Crystal record: Fe3Co (Imm2)

Fe3Co was derived from Ru3Co (Imm2; itself made from Ru by substitution) by replacing Ru by Fe.

PBEsol: plane-wave DFT (VASP), gave the structure

Computing times, on virtual CPUs of a shared server
Method | k-points | One run
PBEsol (VASP) | 13×13×13 | 1.7 min on 1 CPU
revTPSS (VASP) | 13×13×13 | 5.9 min on 2 CPUs
One run is the wall time to compute the 4-atom cell from scratch, at fixed geometry with those k-points, plus any analysis of its bands, orbitals and charges, which differs between methods.

The density of states is a broadened average over interpolated bands, and can be 20% or more from the value at the Fermi level itself. The properties listed below are for a state without spin. A further run found that under PBEsol a magnetic state lies lower, so the missing moment comes from the set-up and isn't that functional's prediction. The Fermi velocity is from interpolated bands, which at times puts it 10 to 20% too low.

The crystal is orthorhombic (Imm2). Its primitive cell in extended XYZ format, in Å:
4
Lattice="-2.4257 0 0 0 0 -4.2028 1.2128 -3.8487 -2.1014" pbc="T T T"
Co -1.213 0 -0.704
Fe -1.213 -1.914 -3.501
Fe 0 -1.934 -1.4
Fe 0 0 -2.8

In PBEsol it is unstable against its elements, as long as it has no moment.

Formation energy (eV/atom): PBEsol gives 0.033
Volume per atom (Å³): PBEsol gives 9.81
Density of states at E_F (states/eV per atom): PBEsol gives 1.42
Mean Fermi velocity (10⁵ m/s): PBEsol gives 2.7

It has no band gap in PBEsol, and the states at the Fermi level are mainly Fe d and Co d. Local-orbital PBE in the program CP2K has no result, as it didn't converge within the allowed steps. The machine-learned potential MACE-MPA-0 has no result, as it relaxes the crystal to another structure.

A sample of this composition has been made, with a cell that fits Im-3m (Lee et al., 2017).